Relaxed structures: CaPt2Ga2

Films of CaPt2Ga2 with (100) faces were cut to different thicknesses. Each has the bulk's composition, and bare surfaces. Indices refer to the conventional cell of the ordered crystal (I4/mmm). The in-plane lattice was held at the bulk's, and all atoms relaxed.

CaPt2Ga2 (I4/mmm), relaxed in PBEsol:
{"group": "I4/mmm", "cell": {"a": 4.092, "c": 11.172}, "sites": [["Ca", "2a", 0, 0, 0], ["Ga", "4d", 0, 0.5, 0.25], ["Pt", "4e", 0, 0, 0.3817]]}

CaPt2Ga2 (I4/mmm), relaxed in r2SCAN+rVV10:
{"group": "I4/mmm", "cell": {"a": 4.099, "c": 11.159}, "sites": [["Ca", "2a", 0, 0, 0], ["Ga", "4d", 0, 0.5, 0.25], ["Pt", "4e", 0, 0, 0.381]]}

The (100) surface of CaPt2Ga2 (I4/mmm), 4.1 Å film, relaxed in r2SCAN:
10
Lattice="11.172 0 0 0 4.1235 0 0 0 15.0457" pbc="T T F"
Ga 2.709 0 6.465
Ga 8.463 0 6.465
Pt 1.345 2.062 6.615
Pt 9.827 2.062 6.615
Ca 5.586 2.062 6.79
Ca 0 0 8.256
Pt 4.241 0 8.431
Pt 6.931 0 8.431
Ga 2.877 2.062 8.58
Ga 8.295 2.062 8.58

The (100) surface of CaPt2Ga2 (I4/mmm), 4.1 Å film, relaxed in PBEsol:
10
Lattice="11.1713 0 0 0 4.0917 0 0 0 15.0457" pbc="T T F"
Ga 2.707 0 6.477
Ga 8.464 0 6.477
Pt 1.331 2.046 6.613
Pt 9.841 2.046 6.613
Ca 5.586 2.046 6.812
Ca 0 0 8.234
Pt 4.255 0 8.432
Pt 6.916 0 8.432
Ga 2.878 2.046 8.569
Ga 8.293 2.046 8.569

The (100) surface of CaPt2Ga2 (I4/mmm), 4.1 Å film, relaxed in r2SCAN+rVV10:
10
Lattice="11.1585 0 0 0 4.0993 0 0 0 15.0457" pbc="T T F"
Ga 2.716 0 6.465
Ga 8.443 0 6.465
Pt 1.341 2.05 6.611
Pt 9.818 2.05 6.611
Ca 5.579 2.05 6.783
Ca 0 0 8.263
Pt 4.239 0 8.435
Pt 6.92 0 8.435
Ga 2.864 2.05 8.581
Ga 8.295 2.05 8.581

The (100) surface of CaPt2Ga2 (I4/mmm), 6.1 Å film, relaxed in r2SCAN:
15
Lattice="11.172 0 0 0 4.1235 0 0 0 17.0913" pbc="T T F"
Ga 2.709 0 6.491
Ga 8.463 0 6.491
Pt 1.309 2.062 6.513
Pt 9.863 2.062 6.513
Ca 5.586 2.062 6.772
Ca 0 0 8.546
Pt 4.21 0 8.546
Pt 6.962 0 8.546
Ga 2.722 2.062 8.546
Ga 8.45 2.062 8.546
Ca 5.586 2.062 10.319
Ga 2.709 0 10.6
Ga 8.463 0 10.6
Pt 1.309 2.062 10.578
Pt 9.863 2.062 10.578

The (100) surface of CaPt2Ga2 (I4/mmm), 6.1 Å film, relaxed in PBEsol:
15
Lattice="11.1713 0 0 0 4.0917 0 0 0 17.0913" pbc="T T F"
Ga 2.704 0 6.501
Ga 8.468 0 6.501
Pt 1.297 2.046 6.524
Pt 9.874 2.046 6.524
Ca 5.586 2.046 6.794
Ca 0 0 8.546
Pt 4.222 0 8.546
Pt 6.95 0 8.546
Ga 2.725 2.046 8.546
Ga 8.447 2.046 8.546
Ca 5.586 2.046 10.298
Ga 2.704 0 10.591
Ga 8.468 0 10.591
Pt 1.297 2.046 10.567
Pt 9.874 2.046 10.567

The (100) surface of CaPt2Ga2 (I4/mmm), 6.1 Å film, relaxed in r2SCAN+rVV10:
15
Lattice="11.1585 0 0 0 4.0993 0 0 0 17.0913" pbc="T T F"
Ga 2.713 0 6.491
Ga 8.446 0 6.491
Pt 1.305 2.05 6.517
Pt 9.854 2.05 6.517
Ca 5.579 2.05 6.765
Ca 0 0 8.546
Pt 4.208 0 8.546
Pt 6.951 0 8.546
Ga 2.714 2.05 8.546
Ga 8.444 2.05 8.546
Ca 5.579 2.05 10.327
Ga 2.713 0 10.6
Ga 8.446 0 10.6
Pt 1.305 2.05 10.574
Pt 9.854 2.05 10.574

The (100) surface of CaPt2Ga2 (I4/mmm), 8.2 Å film, relaxed in r2SCAN:
20
Lattice="11.172 0 0 0 4.1235 0 0 0 19.137" pbc="T T F"
Ga 2.678 0 6.443
Ga 8.494 0 6.443
Pt 1.303 2.062 6.567
Pt 9.869 2.062 6.567
Ca 5.586 2.062 6.72
Pt 4.228 0 8.447
Pt 6.944 0 8.447
Ca 0 0 8.599
Ga 2.758 2.062 8.578
Ga 8.414 2.062 8.578
Ca 5.586 2.062 10.538
Ga 2.828 0 10.559
Ga 8.344 0 10.559
Pt 1.358 2.062 10.69
Pt 9.814 2.062 10.69
Ca 0 0 12.417
Pt 4.283 0 12.57
Pt 6.889 0 12.57
Ga 2.908 2.062 12.694
Ga 8.264 2.062 12.694

The (100) surface of CaPt2Ga2 (I4/mmm), 8.2 Å film, relaxed in PBEsol:
20
Lattice="11.1713 0 0 0 4.0917 0 0 0 19.137" pbc="T T F"
Ga 2.675 0 6.464
Ga 8.496 0 6.464
Pt 1.291 2.046 6.582
Pt 9.88 2.046 6.582
Ca 5.586 2.046 6.749
Pt 4.242 0 8.453
Pt 6.93 0 8.453
Ca 0 0 8.601
Ga 2.756 2.046 8.582
Ga 8.415 2.046 8.582
Ca 5.586 2.046 10.536
Ga 2.83 0 10.555
Ga 8.342 0 10.555
Pt 1.344 2.046 10.684
Pt 9.827 2.046 10.684
Ca 0 0 12.388
Pt 4.295 0 12.555
Pt 6.877 0 12.555
Ga 2.91 2.046 12.673
Ga 8.261 2.046 12.673

The (100) surface of CaPt2Ga2 (I4/mmm), 8.2 Å film, relaxed in r2SCAN+rVV10:
20
Lattice="11.1585 0 0 0 4.0993 0 0 0 19.137" pbc="T T F"
Ga 2.681 0 6.45
Ga 8.477 0 6.45
Pt 1.298 2.05 6.578
Pt 9.861 2.05 6.578
Ca 5.579 2.05 6.712
Pt 4.228 0 8.452
Pt 6.93 0 8.452
Ca 0 0 8.605
Ga 2.753 2.05 8.582
Ga 8.406 2.05 8.582
Ca 5.579 2.05 10.532
Ga 2.827 0 10.555
Ga 8.332 0 10.555
Pt 1.351 2.05 10.685
Pt 9.808 2.05 10.685
Ca 0 0 12.425
Pt 4.282 0 12.559
Pt 6.877 0 12.559
Ga 2.898 2.05 12.687
Ga 8.261 2.05 12.687
